Relaxed structures: NbRhPtCu

In NbRhPtCu, every Cu atom was replaced by Zn, Pd or Ag. Each began in the structure of NbRhPtCu, and the atoms and the lattice relaxed within its symmetry.

NbRhPtCu (I-4m2), relaxed in LDA (VASP):
{"group": "I-4m2", "cell": {"a": 3.882, "c": 7.467}, "sites": [["Cu", "2b", 0, 0, 0.5], ["Nb", "2a", 0, 0, 0], ["Pt", "2c", 0, 0.5, 0.25], ["Rh", "2d", 0, 0.5, 0.75]]}

NbRhPtCu (I-4m2), relaxed in rMS-RPBEl (VASP):
{"group": "I-4m2", "cell": {"a": 3.916, "c": 7.497}, "sites": [["Cu", "2b", 0, 0, 0.5], ["Nb", "2a", 0, 0, 0], ["Pt", "2c", 0, 0.5, 0.25], ["Rh", "2d", 0, 0.5, 0.75]]}

NbRhPtCu (I-4m2), relaxed in r2SCAN+SOC (our DFT code):
{"group": "I-4m2", "cell": {"a": 3.932, "c": 7.482}, "sites": [["Cu", "2b", 0, 0, 0.5], ["Nb", "2a", 0, 0, 0], ["Pt", "2c", 0, 0.5, 0.25], ["Rh", "2d", 0, 0.5, 0.75]]}

NbRhPtZn (I-4m2), relaxed in LDA (VASP):
{"group": "I-4m2", "cell": {"a": 3.922, "c": 7.522}, "sites": [["Nb", "2a", 0, 0, 0], ["Pt", "2c", 0, 0.5, 0.25], ["Rh", "2d", 0, 0.5, 0.75], ["Zn", "2b", 0, 0, 0.5]]}

NbRhPtZn (I-4m2), relaxed in r2SCAN+SOC (our DFT code):
{"group": "I-4m2", "cell": {"a": 3.978, "c": 7.524}, "sites": [["Nb", "2a", 0, 0, 0], ["Pt", "2c", 0, 0.5, 0.25], ["Rh", "2d", 0, 0.5, 0.75], ["Zn", "2b", 0, 0, 0.5]]}

NbRhPtZn (I-4m2), relaxed in HSE06 (our DFT code):
{"group": "I-4m2", "cell": {"a": 3.982, "c": 7.469}, "sites": [["Nb", "2a", 0, 0, 0], ["Pt", "2c", 0, 0.5, 0.25], ["Rh", "2d", 0, 0.5, 0.75], ["Zn", "2b", 0, 0, 0.5]]}

NbRhPtPd (I-4m2), relaxed in LDA (VASP):
{"group": "I-4m2", "cell": {"a": 3.902, "c": 7.729}, "sites": [["Nb", "2a", 0, 0, 0], ["Pd", "2b", 0, 0, 0.5], ["Pt", "2c", 0, 0.5, 0.25], ["Rh", "2d", 0, 0.5, 0.75]]}

NbRhPtAg (I-4m2), relaxed in PBEsol (our DFT code):
{"group": "I-4m2", "cell": {"a": 4.01, "c": 7.618}, "sites": [["Ag", "2b", 0, 0, 0.5], ["Nb", "2a", 0, 0, 0], ["Pt", "2c", 0, 0.5, 0.25], ["Rh", "2d", 0, 0.5, 0.75]]}

NbRhPtAg (I-4m2), relaxed in LDA (VASP):
{"group": "I-4m2", "cell": {"a": 3.987, "c": 7.601}, "sites": [["Ag", "2b", 0, 0, 0.5], ["Nb", "2a", 0, 0, 0], ["Pt", "2c", 0, 0.5, 0.25], ["Rh", "2d", 0, 0.5, 0.75]]}

NbRhPtAg (I-4m2), relaxed in rMS-RPBEl (VASP):
{"group": "I-4m2", "cell": {"a": 4.026, "c": 7.645}, "sites": [["Ag", "2b", 0, 0, 0.5], ["Nb", "2a", 0, 0, 0], ["Pt", "2c", 0, 0.5, 0.25], ["Rh", "2d", 0, 0.5, 0.75]]}

NbRhPtAg (I-4m2), relaxed in r2SCAN+SOC (our DFT code):
{"group": "I-4m2", "cell": {"a": 4.049, "c": 7.616}, "sites": [["Ag", "2b", 0, 0, 0.5], ["Nb", "2a", 0, 0, 0], ["Pt", "2c", 0, 0.5, 0.25], ["Rh", "2d", 0, 0.5, 0.75]]}

NbRhPtAg (I-4m2), relaxed in HSE06 (our DFT code):
{"group": "I-4m2", "cell": {"a": 4.04, "c": 7.577}, "sites": [["Ag", "2b", 0, 0, 0.5], ["Nb", "2a", 0, 0, 0], ["Pt", "2c", 0, 0.5, 0.25], ["Rh", "2d", 0, 0.5, 0.75]]}

NbRhPtPd (I-4m2), held on the lattice of NbRhPtCu, relaxed in r2SCAN (our DFT code):
{"group": "I-4m2", "cell": {"a": 3.935, "c": 7.479}, "sites": [["Nb", "2a", 0, 0, 0], ["Pd", "2b", 0, 0, 0.5], ["Pt", "2c", 0, 0.5, 0.25], ["Rh", "2d", 0, 0.5, 0.75]]}

NbRhPtPd (I-4m2), held on the lattice of NbRhPtCu, relaxed in PBEsol (our DFT code):
{"group": "I-4m2", "cell": {"a": 3.902, "c": 7.477}, "sites": [["Nb", "2a", 0, 0, 0], ["Pd", "2b", 0, 0, 0.5], ["Pt", "2c", 0, 0.5, 0.25], ["Rh", "2d", 0, 0.5, 0.75]]}

NbRhPtPd (I-4m2), held on the lattice of NbRhPtCu, relaxed in LDA (VASP):
{"group": "I-4m2", "cell": {"a": 3.882, "c": 7.467}, "sites": [["Nb", "2a", 0, 0, 0], ["Pd", "2b", 0, 0, 0.5], ["Pt", "2c", 0, 0.5, 0.25], ["Rh", "2d", 0, 0.5, 0.75]]}

NbRhPtPd (I-4m2), held on the lattice of NbRhPtCu, relaxed in r2SCAN+SOC (our DFT code):
{"group": "I-4m2", "cell": {"a": 3.932, "c": 7.482}, "sites": [["Nb", "2a", 0, 0, 0], ["Pd", "2b", 0, 0, 0.5], ["Pt", "2c", 0, 0.5, 0.25], ["Rh", "2d", 0, 0.5, 0.75]]}

NbRhPtPd (I-4m2), held on the lattice of NbRhPtCu, relaxed in HSE06 (our DFT code):
{"group": "I-4m2", "cell": {"a": 3.932, "c": 7.435}, "sites": [["Nb", "2a", 0, 0, 0], ["Pd", "2b", 0, 0, 0.5], ["Pt", "2c", 0, 0.5, 0.25], ["Rh", "2d", 0, 0.5, 0.75]]}
